Relaxed structures: NbCuAl2

One point defect at a time was put into NbCuAl2: Al vacancy; Cu vacancy; N interstitial. The perfect cell has 32 atoms. Its lattice was held, and the atoms relaxed.

NbCuAl2 (P4/mmm), relaxed in PBEsol:
{"group": "P4/mmm", "cell": {"a": 3.948, "c": 3.745}, "sites": [["Al", "2e", 0, 0.5, 0.5], ["Cu", "1c", 0.5, 0.5, 0], ["Nb", "1a", 0, 0, 0]]}

A neutral Al vacancy in NbCuAl2 (P4/mmm), 32-atom cell, relaxed in r2SCAN:
{"group": "Immm", "cell": {"a": 7.925, "b": 7.925, "c": 15.046}, "sites": [["Al", "2b", 0, 0.5, 0.5], ["Al", "2c", 0, 0, 0.5], ["Al", "2d", 0, 0.5, 0], ["Al", "4i", 0, 0, 0.2478], ["Al", "4j", 0, 0.5, 0.2487], ["Al", "8k", 0.25, 0.25, 0.25], ["Al", "8n", 0.2387, 0.2441, 0], ["Cu", "8l", 0, 0.2485, 0.1273], ["Cu", "8l", 0, 0.2508, 0.3743], ["Nb", "8m", 0.2478, 0.5, 0.3749], ["Nb", "8m", 0.2498, 0, 0.3759]]}

A neutral Al vacancy in NbCuAl2 (P4/mmm), 32-atom cell, relaxed in PBEsol:
{"group": "Immm", "cell": {"a": 7.897, "b": 7.897, "c": 14.978}, "sites": [["Al", "2b", 0, 0.5, 0.5], ["Al", "2c", 0, 0, 0.5], ["Al", "2d", 0, 0.5, 0], ["Al", "4i", 0, 0, 0.2482], ["Al", "4j", 0, 0.5, 0.249], ["Al", "8k", 0.25, 0.25, 0.25], ["Al", "8n", 0.2371, 0.2433, 0], ["Cu", "8l", 0, 0.2479, 0.127], ["Cu", "8l", 0, 0.2508, 0.3747], ["Nb", "8m", 0.2482, 0.5, 0.3745], ["Nb", "8m", 0.2499, 0, 0.376]]}

A neutral Cu vacancy in NbCuAl2 (P4/mmm), 32-atom cell, relaxed in r2SCAN:
{"group": "I4/mmm", "cell": {"a": 7.925, "c": 15.046}, "sites": [["Al", "16n", 0, 0.2492, 0.1247], ["Al", "16n", 0, 0.2511, 0.3756], ["Cu", "2a", 0, 0, 0], ["Cu", "4c", 0, 0.5, 0], ["Cu", "4d", 0, 0.5, 0.25], ["Cu", "4e", 0, 0, 0.2499], ["Nb", "8f", 0.25, 0.25, 0.25], ["Nb", "8h", 0.2497, 0.2497, 0]]}

A neutral Cu vacancy in NbCuAl2 (P4/mmm), 32-atom cell, relaxed in PBEsol:
{"group": "I4/mmm", "cell": {"a": 7.897, "c": 14.978}, "sites": [["Al", "16n", 0, 0.2496, 0.1248], ["Al", "16n", 0, 0.2502, 0.3758], ["Cu", "2a", 0, 0, 0], ["Cu", "4c", 0, 0.5, 0], ["Cu", "4d", 0, 0.5, 0.25], ["Cu", "4e", 0, 0, 0.2499], ["Nb", "8f", 0.25, 0.25, 0.25], ["Nb", "8h", 0.2495, 0.2495, 0]]}

A neutral N interstitial in NbCuAl2 (P4/mmm), 32-atom cell, relaxed in r2SCAN:
{"group": "Immm", "cell": {"a": 7.925, "b": 7.925, "c": 15.046}, "sites": [["Al", "4i", 0, 0, 0.1267], ["Al", "4i", 0, 0, 0.3713], ["Al", "4j", 0, 0.5, 0.1287], ["Al", "4j", 0, 0.5, 0.375], ["Al", "16o", 0.244, 0.2518, 0.3736], ["Cu", "4g", 0, 0.2356, 0], ["Cu", "4h", 0, 0.2513, 0.5], ["Cu", "8l", 0, 0.2486, 0.2479], ["N", "2d", 0, 0.5, 0], ["Nb", "4e", 0.2489, 0.5, 0.5], ["Nb", "4f", 0.2408, 0, 0.5], ["Nb", "8m", 0.2478, 0.5, 0.2493]]}

A neutral N interstitial in NbCuAl2 (P4/mmm), 32-atom cell, relaxed in PBEsol:
{"group": "Immm", "cell": {"a": 7.897, "b": 7.897, "c": 14.978}, "sites": [["Al", "4i", 0, 0, 0.1267], ["Al", "4i", 0, 0, 0.3715], ["Al", "4j", 0, 0.5, 0.1297], ["Al", "4j", 0, 0.5, 0.3752], ["Al", "16o", 0.2446, 0.2516, 0.3737], ["Cu", "4g", 0, 0.2363, 0], ["Cu", "4h", 0, 0.2508, 0.5], ["Cu", "8l", 0, 0.2483, 0.2482], ["N", "2d", 0, 0.5, 0], ["Nb", "4e", 0.2492, 0.5, 0.5], ["Nb", "4f", 0.2415, 0, 0.5], ["Nb", "8m", 0.2477, 0.5, 0.2496]]}
